Relaxed structures: ZnGaAl

Films of ZnGaAl with (0001) faces were cut to different thicknesses. Each has the bulk's composition, and bare surfaces. Indices refer to the conventional cell of the ordered crystal (R-3m). On the cubic axes of the simpler crystal in which Al and Ga aren't told apart, (0001) is of the type {111}. The in-plane lattice was held at the bulk's, and all atoms relaxed.

The (0001) surface of ZnGaAl (R-3m), 6.9 Å film, relaxed in PBEsol (GPAW):
6
Lattice="4.2149 0 0 -2.1074 3.6502 0 0 0 18.1017" pbc="T T F"
Ga 2.107 1.217 6.66
Zn 0 0 7.235
Al 0 2.433 8.216
Al 0 0 9.886
Zn 0 2.433 10.867
Ga 2.107 1.217 11.441

The (0001) surface of ZnGaAl (R-3m), 13.8 Å film, relaxed in PBEsol (GPAW):
12
Lattice="4.2149 0 0 -2.1074 3.6502 0 0 0 24.9842" pbc="T T F"
Ga 2.107 1.217 6.657
Zn 0 0 7.232
Al 0 2.433 8.2
Al 0 0 9.859
Zn 0 2.433 10.768
Ga 2.107 1.217 11.619
Ga 0 2.433 13.365
Zn 2.107 1.217 14.216
Al 0 0 15.126
Al 2.107 1.217 16.784
Zn 0 0 17.753
Ga 0 2.433 18.328

The (0001) surface of ZnGaAl (R-3m), 20.6 Å film, relaxed in PBEsol (GPAW):
18
Lattice="4.2149 0 0 -2.1074 3.6502 0 0 0 31.8667" pbc="T T F"
Ga 2.107 1.217 6.678
Zn 0 0 7.259
Al 0 2.433 8.217
Al 0 0 9.88
Zn 0 2.433 10.799
Ga 2.107 1.217 11.613
Ga 0 2.433 13.394
Zn 2.107 1.217 14.215
Al 0 0 15.089
Al 2.107 1.217 16.778
Zn 0 0 17.652
Ga 0 2.433 18.473
Ga 0 0 20.254
Zn 0 2.433 21.068
Al 2.107 1.217 21.987
Al 0 2.433 23.649
Zn 2.107 1.217 24.608
Ga 0 0 25.189
